Relaxed structures: Co2Si

In Co2Si, one Co atom in 16 (site 1 of 2) was replaced by Fe, Ni or Cu. All runs used one cell of 24 atoms, in which the atoms and the lattice relaxed.

Fe substituting for Co (site 1 of 2) in Co2Si (Pnma), 1 in 16, spin-polarized, relaxed in r2SCAN:
24
Lattice="-4.864 3.6994 -0.0348 4.864 3.6994 0.0348 -0.0506 -3.6994 -7.0035" pbc="T T T"
Co -1.645 0.944 -6.589
Co 3.219 0.906 -6.554
Si -3.93 0.92 -6.292
Si 0.934 0.929 -6.257
Co -0.238 2.775 -5.467
Co -0.214 -0.925 -5.44
Co 2.195 2.775 -5.057
Co 2.207 -0.925 -5.001
Si -1.496 0.898 -4.308
Si 3.368 0.952 -4.273
Co 0.791 0.952 -3.924
Co 0.792 4.597 -3.924
Co -0.904 -0.925 -3.067
Fe -0.869 2.775 -3.036
Si -3.52 2.775 -2.789
Si 1.518 2.775 -2.745
Co -2.252 0.969 -2.003
Co -2.252 4.58 -2.003
Co 0.177 0.928 -1.524
Co 0.177 4.621 -1.524
Si 3.888 2.775 -0.717
Si -0.922 2.775 -0.644
Co -3.227 2.775 -0.478
Co 1.596 2.775 -0.427

Fe substituting for Co (site 1 of 2) in Co2Si (Pnma), 1 in 16, spin-polarized, relaxed in PBEsol:
24
Lattice="-4.7987 3.6713 0.0025 4.7987 3.6713 -0.0025 0.0037 -3.6713 -6.9837" pbc="T T T"
Co -1.561 0.923 -6.528
Co 3.238 0.912 -6.531
Si 0.959 0.919 -6.25
Si -3.84 0.917 -6.248
Co -0.184 -0.918 -5.457
Co -0.188 2.753 -5.437
Co 2.216 -0.918 -5.025
Co 2.214 2.753 -5.026
Si -1.449 0.909 -4.227
Si 3.349 0.927 -4.229
Co 0.828 0.912 -3.95
Co 0.828 4.595 -3.95
Co -0.822 -0.918 -3.036
Fe -0.834 2.753 -3.035
Si -3.334 2.753 -2.759
Si 1.445 2.753 -2.766
Co -2.21 0.909 -1.957
Co -2.21 4.598 -1.957
Co 0.188 0.929 -1.534
Co 0.188 4.578 -1.534
Si -0.958 2.753 -0.72
Si 3.85 2.753 -0.741
Co -3.24 2.753 -0.454
Co 1.572 2.753 -0.453

Ni substituting for Co (site 1 of 2) in Co2Si (Pnma), 1 in 16, spin-polarized, relaxed in r2SCAN:
24
Lattice="-4.8593 3.7027 -0.0097 4.8593 3.7027 0.0097 -0.0142 -3.7027 -6.976" pbc="T T T"
Co -1.609 0.928 -6.543
Co 3.25 0.923 -6.534
Si -3.896 0.926 -6.254
Si 0.963 0.925 -6.244
Co -0.185 -0.926 -5.432
Co -0.187 2.777 -5.446
Co 2.244 -0.926 -5.007
Co 2.238 2.777 -5.033
Si -1.455 0.916 -4.242
Si 3.405 0.935 -4.232
Co 0.827 0.935 -3.921
Co 0.827 4.619 -3.921
Co -0.872 -0.926 -3.052
Ni -0.829 2.777 -3.044
Si -3.467 2.777 -2.753
Si 1.483 2.777 -2.748
Co -2.251 0.949 -1.962
Co -2.251 4.605 -1.962
Co 0.177 0.923 -1.538
Co 0.177 4.631 -1.538
Si -0.966 2.777 -0.709
Si 3.882 2.777 -0.721
Co -3.266 2.777 -0.443
Co 1.591 2.777 -0.435

Ni substituting for Co (site 1 of 2) in Co2Si (Pnma), 1 in 16, spin-polarized, relaxed in PBEsol:
24
Lattice="-4.8209 3.6674 -0.0064 4.8209 3.6674 0.0064 -0.0093 -3.6674 -6.9777" pbc="T T T"
Co -1.592 0.918 -6.528
Co 3.229 0.916 -6.522
Si -3.867 0.916 -6.247
Si 0.954 0.917 -6.241
Co -0.196 2.751 -5.462
Co -0.191 -0.917 -5.446
Co 2.218 -0.917 -5.002
Co 2.212 2.751 -5.016
Si -1.448 0.913 -4.24
Si 3.373 0.921 -4.234
Co 0.831 0.922 -3.939
Co 0.831 4.579 -3.939
Co -0.853 -0.917 -3.036
Ni -0.819 2.751 -3.032
Si -3.416 2.751 -2.751
Si 1.478 2.751 -2.75
Co -2.228 0.933 -1.976
Co -2.228 4.568 -1.976
Co 0.182 0.914 -1.52
Co 0.182 4.588 -1.52
Si -0.956 2.751 -0.716
Si 3.853 2.751 -0.728
Co -3.235 2.751 -0.459
Co 1.573 2.751 -0.453

Cu substituting for Co (site 1 of 2) in Co2Si (Pnma), 1 in 16, spin-polarized, relaxed in r2SCAN:
24
Lattice="-4.8716 3.7033 -0.0247 4.8716 3.7033 0.0247 -0.0358 -3.7033 -6.9989" pbc="T T T"
Co -1.642 0.94 -6.578
Co 3.23 0.911 -6.553
Si -3.929 0.926 -6.276
Si 0.943 0.926 -6.251
Co -0.22 2.777 -5.477
Co -0.204 -0.926 -5.446
Co 2.211 2.777 -5.062
Co 2.231 -0.926 -4.996
Si -1.47 0.89 -4.301
Si 3.401 0.961 -4.276
Co 0.819 0.942 -3.922
Co 0.819 4.613 -3.922
Co -0.908 -0.926 -3.071
Cu -0.8 2.777 -3.055
Si 1.56 2.777 -2.75
Si -3.551 2.777 -2.747
Co -2.256 0.983 -1.987
Co -2.256 4.572 -1.987
Co 0.176 0.928 -1.532
Co 0.176 4.627 -1.532
Si -0.961 2.777 -0.66
Si 3.889 2.777 -0.726
Co -3.276 2.777 -0.45
Co 1.591 2.777 -0.427

Cu substituting for Co (site 1 of 2) in Co2Si (Pnma), 1 in 16, spin-polarized, relaxed in PBEsol:
24
Lattice="-4.8376 3.6677 -0.0125 4.8376 3.6677 0.0125 -0.018 -3.6677 -6.9936" pbc="T T T"
Co -1.615 0.927 -6.553
Co 3.222 0.907 -6.541
Si -3.891 0.914 -6.261
Si 0.946 0.92 -6.249
Co -0.215 2.751 -5.482
Co -0.195 -0.917 -5.45
Co 2.222 -0.917 -4.995
Co 2.2 2.751 -5.037
Si -1.458 0.893 -4.281
Si 3.379 0.941 -4.268
Co 0.833 0.927 -3.942
Co 0.833 4.575 -3.942
Co -0.872 -0.917 -3.044
Cu -0.792 2.751 -3.039
Si -3.475 2.751 -2.75
Si 1.548 2.751 -2.75
Co -2.237 0.955 -1.998
Co -2.237 4.546 -1.998
Co 0.178 0.919 -1.515
Co 0.178 4.583 -1.515
Si -0.953 2.751 -0.671
Si 3.856 2.751 -0.733
Co -3.238 2.751 -0.466
Co 1.567 2.751 -0.444
